Crystal record: Zr3Se4Te2 (P3m1)

Zr3Se4Te2 was derived from Pt3Se4Te2 (P3m1; itself made from PtSe2 by substitution) by replacing Pt by Zr.

We optimised the atoms and lattice with plane-wave rVV10 in our DFT code, keeping the symmetry. We then ran LAK (VASP) on the result.

Computing times, on virtual CPUs of a shared Intel Xeon (Granite Rapids) server
Method | k-points | One run
rVV10 (our DFT code) | 10×10×3 | 3.6 min on 1 CPU
LAK (VASP) | 10×10×3 | not given
One run is the wall time to compute the 9-atom cell from scratch, at fixed geometry with those k-points, plus any analysis of its bands, orbitals and charges, which differs between methods.

The cell's proportions changed by 31% as it relaxed. The density of states is a broadened average over interpolated bands, and can be 20% or more from the value at the Fermi level itself. The geometry comes from the rVV10 functional, which tends to make lattice constants too large, by up to about 3%.

The crystal is trigonal, P3m1 (No. 156), with a = 3.880 Å, c = 19.211 Å. Its sites are Se 1c (2/3, 1/3, 0.2417), 1b (1/3, 2/3, 0.0865), 1c (2/3, 1/3, 0.5821), 1c (2/3, 1/3, 0.9226); Te 1b (1/3, 2/3, 0.4201), 1b (1/3, 2/3, 0.7607); Zr 1a (0, 0, 0.0046), 1a (0, 0, 0.3206), 1a (0, 0, 0.6613).

Formation energy (eV/atom): rVV10 gives −1.155
Volume per atom (Å³): rVV10 gives 27.83
Density of states at E_F (states/eV per atom): rVV10 gives 0.19, LAK gives 0.11

It has no band gap in rVV10, and the states at the Fermi level are mainly Zr d.